Relaxed structures: GeSi5N8

Biaxial strain was applied to GeSi5N8 in the (001) plane. Positive strain is tensile. Indices refer to the conventional cell of the ordered crystal (Pm). On the hexagonal axes of the simpler crystal in which Si and Ge aren't told apart, (001) is of the type {10-10}. The atoms and the rest of the lattice relaxed, so that the only stress is the imposed one.

GeSi5N8 (Pm), -0.8% biaxial strain in the (001) plane, relaxed in PBE (VASP):
{"group": "Pm", "cell": {"a": 7.66, "b": 2.932, "c": 7.759, "beta": 119.48}, "sites": [["Ge", "1a", 0.2303, 0, 0.8273], ["N", "1a", 0.3341, 0, 0.3056], ["N", "1a", 0.338, 0, 0.6618], ["N", "1a", 0.701, 0, 0.0292], ["N", "1a", 0.958, 0, 0.6558], ["N", "1b", 0.0306, 0.5, 0.3295], ["N", "1b", 0.2993, 0.5, 0.9833], ["N", "1b", 0.6656, 0.5, 0.3305], ["N", "1b", 0.6734, 0.5, 0.7023], ["Si", "1a", 0.1752, 0, 0.407], ["Si", "1a", 0.5981, 0, 0.7698], ["Si", "1b", 0.4082, 0.5, 0.2378], ["Si", "1b", 0.7689, 0.5, 0.1736], ["Si", "1b", 0.8194, 0.5, 0.5864]]}

GeSi5N8 (Pm), -1.6% biaxial strain in the (001) plane, relaxed in PBE (VASP):
{"group": "Pm", "cell": {"a": 7.598, "b": 2.909, "c": 7.779, "beta": 119.16}, "sites": [["Ge", "1a", 0.23, 0, 0.828], ["N", "1a", 0.3338, 0, 0.3072], ["N", "1a", 0.3387, 0, 0.6633], ["N", "1a", 0.7017, 0, 0.0283], ["N", "1a", 0.9586, 0, 0.6523], ["N", "1b", 0.0302, 0.5, 0.3314], ["N", "1b", 0.2971, 0.5, 0.9844], ["N", "1b", 0.6648, 0.5, 0.329], ["N", "1b", 0.6751, 0.5, 0.702], ["Si", "1a", 0.1756, 0, 0.4101], ["Si", "1a", 0.5997, 0, 0.7704], ["Si", "1b", 0.4067, 0.5, 0.2374], ["Si", "1b", 0.7691, 0.5, 0.173], ["Si", "1b", 0.8189, 0.5, 0.583]]}

GeSi5N8 (Pm), -2.4% biaxial strain in the (001) plane, relaxed in PBE (VASP):
{"group": "Pm", "cell": {"a": 7.536, "b": 2.885, "c": 7.799, "beta": 118.84}, "sites": [["Ge", "1a", 0.2295, 0, 0.8288], ["N", "1a", 0.3336, 0, 0.309], ["N", "1a", 0.3396, 0, 0.6648], ["N", "1a", 0.7026, 0, 0.0274], ["N", "1a", 0.9594, 0, 0.6489], ["N", "1b", 0.0299, 0.5, 0.3331], ["N", "1b", 0.2946, 0.5, 0.9854], ["N", "1b", 0.6639, 0.5, 0.3275], ["N", "1b", 0.677, 0.5, 0.7018], ["Si", "1a", 0.1759, 0, 0.4133], ["Si", "1a", 0.6013, 0, 0.771], ["Si", "1b", 0.4051, 0.5, 0.2371], ["Si", "1b", 0.7694, 0.5, 0.1723], ["Si", "1b", 0.8184, 0.5, 0.5797]]}

GeSi5N8 (Pm), -2.4% biaxial strain in the (001) plane, other dimensions held, relaxed in PBE (VASP):
{"group": "Pm", "cell": {"a": 7.536, "b": 2.885, "c": 7.692, "beta": 119.23}, "sites": [["Ge", "1a", 0.2317, 0, 0.8297], ["N", "1a", 0.3346, 0, 0.3099], ["N", "1a", 0.3388, 0, 0.6634], ["N", "1a", 0.6999, 0, 0.0266], ["N", "1a", 0.9607, 0, 0.6518], ["N", "1b", 0.0286, 0.5, 0.3299], ["N", "1b", 0.2964, 0.5, 0.9861], ["N", "1b", 0.6647, 0.5, 0.3288], ["N", "1b", 0.6761, 0.5, 0.7012], ["Si", "1a", 0.1737, 0, 0.41], ["Si", "1a", 0.5995, 0, 0.7685], ["Si", "1b", 0.4072, 0.5, 0.2399], ["Si", "1b", 0.7673, 0.5, 0.1713], ["Si", "1b", 0.8208, 0.5, 0.583]]}
